Relaxed structures: MoN

One point defect at a time was put into MoN: Mo vacancy (site 1 of 2); Mo vacancy (site 2 of 2); O interstitial. The perfect cell has 32 atoms. Its lattice was held, and the atoms relaxed.

A neutral Mo vacancy (site 1 of 2) in MoN (P63mc), 32-atom cell, relaxed in PBE (VASP):
31
Lattice="5.7536 0 0 -2.8768 4.9828 0 0 0 11.3201" pbc="T T T"
Mo 1.34 2.548 0.092
N 2.883 1.657 1.316
N -0.002 1.649 1.384
N 1.448 4.16 1.384
N -1.442 4.154 1.465
Mo 2.947 0.103 2.772
Mo 5.641 0.065 2.765
Mo 4.262 2.379 2.772
N -0.031 3.34 4.1
N 1.445 0.797 4.177
N 2.909 3.333 4.177
N 4.315 0.83 4.281
Mo 1.346 2.545 5.5
Mo -1.391 2.604 5.581
Mo -2.782 4.928 5.576
Mo -0.073 4.885 5.581
N 2.876 1.661 6.933
N 0.009 1.664 7.011
N 1.44 4.143 7.011
N -1.44 4.153 7.119
Mo 2.944 0.092 8.426
Mo 5.655 0.057 8.415
Mo 4.269 2.387 8.426
Mo 1.53 2.438 8.459
N 0.008 3.317 9.792
N 1.442 0.836 9.858
N 4.314 0.831 9.945
N 2.874 3.316 9.858
Mo -1.401 2.574 11.275
Mo -2.795 4.936 11.271
Mo -0.053 4.909 11.275

A neutral O interstitial in MoN (P63mc), 32-atom cell, relaxed in PBE (VASP):
{"group": "P3m1", "cell": {"a": 5.754, "c": 11.32}, "sites": [["Mo", "1a", 0, 0, 0.2381], ["Mo", "1a", 0, 0, 0.4952], ["Mo", "1a", 0, 0, 0.7427], ["Mo", "1a", 0, 0, 0.9791], ["Mo", "3d", 0.0198, 0.5099, 0.5046], ["Mo", "3d", 0.0225, 0.5112, 0.9981], ["Mo", "3d", 0.5115, 0.023, 0.7485], ["Mo", "3d", 0.5121, 0.0242, 0.2576], ["N", "1b", "1/3", "2/3", 0.3826], ["N", "1b", "1/3", "2/3", 0.8614], ["N", "1c", "2/3", "1/3", 0.1135], ["N", "1c", "2/3", "1/3", 0.6173], ["N", "3d", 0.1442, 0.2884, 0.1009], ["N", "3d", 0.1652, 0.3303, 0.6245], ["N", "3d", 0.3376, 0.1688, 0.3745], ["N", "3d", 0.3419, 0.1709, 0.8691], ["O", "1b", "1/3", "2/3", 0.1873]]}
